Relaxed structures: Pb2TiSnO6

A uniaxial stress strained Pb2TiSnO6 along [100]. Positive strain is tensile. Indices refer to the conventional cell of the ordered crystal (I4mm). On the cubic axes of the simpler crystal in which Ti and Sn aren't told apart, [100] is of the type <110>. The atoms and the rest of the lattice relaxed, so that the only stress is the imposed one.

Pb2TiSnO6 (I4mm), -2% uniaxial strain along [100], relaxed in PBEsol (VASP):
{"group": "Imm2", "cell": {"a": 5.543, "b": 5.68, "c": 8.153}, "sites": [["O", "2a", 0, 0, 0.4921], ["O", "2a", 0, 0, 0.9782], ["O", "8e", 0.2449, 0.2433, 0.7484], ["Pb", "2b", 0, 0.5, 0.4491], ["Pb", "2b", 0, 0.5, 0.9513], ["Sn", "2a", 0, 0, 0.2234], ["Ti", "2a", 0, 0, 0.7222]]}

Pb2TiSnO6 (I4mm), -1% uniaxial strain along [100], relaxed in PBEsol (VASP):
{"group": "Imm2", "cell": {"a": 5.6, "b": 5.668, "c": 8.12}, "sites": [["O", "2a", 0, 0, 0.4922], ["O", "2a", 0, 0, 0.978], ["O", "8e", 0.2446, 0.2438, 0.7483], ["Pb", "2b", 0, 0.5, 0.4492], ["Pb", "2b", 0, 0.5, 0.9502], ["Sn", "2a", 0, 0, 0.2241], ["Ti", "2a", 0, 0, 0.723]]}

Pb2TiSnO6 (I4mm), +1% uniaxial strain along [100], relaxed in PBEsol (VASP):
{"group": "Imm2", "cell": {"a": 5.646, "b": 5.713, "c": 8.053}, "sites": [["O", "2a", 0, 0, 0.4922], ["O", "2a", 0, 0, 0.9776], ["O", "8e", 0.2447, 0.2439, 0.7478], ["Pb", "2b", 0, 0.5, 0.4486], ["Pb", "2b", 0, 0.5, 0.9496], ["Sn", "2a", 0, 0, 0.2256], ["Ti", "2a", 0, 0, 0.725]]}

Pb2TiSnO6 (I4mm), +2% uniaxial strain along [100], relaxed in PBEsol (VASP):
{"group": "Imm2", "cell": {"a": 5.635, "b": 5.77, "c": 8.023}, "sites": [["O", "2a", 0, 0, 0.4922], ["O", "2a", 0, 0, 0.9775], ["O", "8e", 0.2452, 0.2436, 0.7476], ["Pb", "2b", 0, 0.5, 0.4477], ["Pb", "2b", 0, 0.5, 0.9498], ["Sn", "2a", 0, 0, 0.2263], ["Ti", "2a", 0, 0, 0.7259]]}

Pb2TiSnO6 (I4mm), +2% uniaxial strain along [100], other dimensions held, relaxed in PBEsol (VASP):
{"group": "Imm2", "cell": {"a": 5.657, "b": 5.77, "c": 8.081}, "sites": [["O", "2a", 0, 0, 0.4932], ["O", "2a", 0, 0, 0.9779], ["O", "8e", 0.245, 0.2438, 0.7487], ["Pb", "2b", 0, 0.5, 0.4459], ["Pb", "2b", 0, 0.5, 0.9474], ["Sn", "2a", 0, 0, 0.2255], ["Ti", "2a", 0, 0, 0.725]]}
